Relaxed structures: ZnSiS3

A uniaxial stress strained ZnSiS3 along [0001]. Positive strain is tensile. Indices refer to the conventional cell of the ordered crystal (R3c). The atoms and the rest of the lattice relaxed, so that the only stress is the imposed one.

ZnSiS3 (R3c), -1% uniaxial strain along [0001], relaxed in PBE (GPAW):
{"group": "R3c", "cell": {"a": 6.089, "c": 16.082}, "sites": [["S", "18b", 0.044, 0.3525, 0.4182], ["Si", "6a", 0, 0, 0.3545], ["Zn", "6a", 0, 0, 0.1409]]}

ZnSiS3 (R3c), +1% uniaxial strain along [0001], relaxed in PBE (GPAW):
{"group": "R3c", "cell": {"a": 6.069, "c": 16.407}, "sites": [["S", "18b", 0.0436, 0.3528, 0.4174], ["Si", "6a", 0, 0, 0.3556], ["Zn", "6a", 0, 0, 0.1421]]}

ZnSiS3 (R3c), +2% uniaxial strain along [0001], relaxed in PBE (GPAW):
{"group": "R3c", "cell": {"a": 6.061, "c": 16.57}, "sites": [["S", "18b", 0.0196, 0.3768, 0.9164], ["Si", "6a", 0, 0, 0.1436], ["Zn", "6a", 0, 0, 0.3573]]}

ZnSiS3 (R3c), +2% uniaxial strain along [0001], other dimensions held, relaxed in PBE (GPAW):
{"group": "R3c", "cell": {"a": 6.078, "c": 16.57}, "sites": [["S", "18b", 0.0195, 0.3769, 0.9165], ["Si", "6a", 0, 0, 0.1432], ["Zn", "6a", 0, 0, 0.3574]]}
